Relaxed structures: CdO

One point defect at a time was put into strained CdO: O vacancy; Cd vacancy; Cu interstitial. The perfect cell has 32 atoms. Its lattice was held, and the atoms relaxed.

CdO (Imm2), under -1% of biaxial strain in the (110) plane, relaxed in PBEsol (VASP):
{"group": "Imm2", "cell": {"a": 3.552, "b": 3.635, "c": 5.023}, "sites": [["Cd", "2a", 0, 0, 0.9967], ["O", "2b", 0, 0.5, 0.7533]]}

A neutral O vacancy in CdO (Imm2), under -1% of biaxial strain in the (110) plane, 32-atom cell, relaxed in PBEsol (VASP):
{"group": "Fmm2", "cell": {"a": 14.206, "b": 14.541, "c": 10.045}, "sites": [["Cd", "8c", 0, 0.1113, 0.8909], ["Cd", "8c", 0, 0.1266, 0.3769], ["Cd", "8d", 0.1089, 0, 0.1102], ["Cd", "8d", 0.1272, 0, 0.6261], ["Cd", "16e", 0.1242, 0.249, 0.6288], ["Cd", "16e", 0.2486, 0.1242, 0.3747], ["O", "4a", 0, 0, 0.499], ["O", "8b", 0.25, 0.25, 0.4987], ["O", "8c", 0, 0.2455, 0.996], ["O", "8d", 0.2446, 0, 0.0015], ["O", "16e", 0.1212, 0.1239, 0.7537], ["O", "16e", 0.1238, 0.121, 0.2433]]}

A neutral Cd vacancy in CdO (Imm2), under -1% of biaxial strain in the (110) plane, 32-atom cell, spin-polarized, relaxed in PBEsol (VASP):
{"group": "Fmm2", "cell": {"a": 14.206, "b": 14.541, "c": 10.045}, "sites": [["Cd", "4a", 0, 0, 0.5016], ["Cd", "8b", 0.25, 0.25, 0.0019], ["Cd", "8c", 0, 0.25, 0.9982], ["Cd", "8d", 0.2481, 0, 0.0041], ["Cd", "16e", 0.1227, 0.1253, 0.7543], ["Cd", "16e", 0.1253, 0.1226, 0.2488], ["O", "8c", 0, 0.1249, 0.6221], ["O", "8c", 0, 0.1382, 0.135], ["O", "8d", 0.1255, 0, 0.3754], ["O", "8d", 0.1366, 0, 0.862], ["O", "16e", 0.1261, 0.2484, 0.3727], ["O", "16e", 0.2482, 0.1257, 0.6239]]}

A neutral Cu interstitial in CdO (Imm2), under -1% of biaxial strain in the (110) plane, 32-atom cell, relaxed in PBEsol (VASP):
33
Lattice="-5.0226 7.103 0 5.0226 7.103 0 5.0226 0 -7.2707" pbc="T T T"
O 6.232 7.091 -5.508
Cd 2.629 1.644 -5.426
O 6.129 3.523 -5.416
Cd 7.429 5.283 -5.44
O 1.184 6.955 -5.435
O 1.482 3.521 -5.305
Cd 2.697 5.391 -5.344
Cd 2.316 8.807 -5.311
O 3.783 12.401 -3.772
Cd 5.055 7.055 -3.675
O 3.759 8.805 -3.699
Cd 4.99 10.598 -3.742
Cd 0.033 7.055 -3.595
O -1.263 8.805 -3.572
O 3.783 5.298 -3.498
Cd -0.033 10.598 -3.529
Cd 2.316 1.704 -1.96
O 1.482 10.624 -1.966
O 1.106 3.523 -1.855
Cd -2.326 5.391 -1.927
Cd 2.407 5.283 -1.831
O 1.21 7.091 -1.763
Cd 2.629 8.747 -1.845
O 1.184 14.058 -1.836
Cd -0.05 3.5 0
O -1.306 5.297 0
Cd -0.066 7.141 0
O -1.638 8.662 0
O 3.78 8.758 0
Cu -1.561 10.457 0
Cd 0.87 10.951 0
O -1.281 12.263 0
Cd 0.039 14.101 0
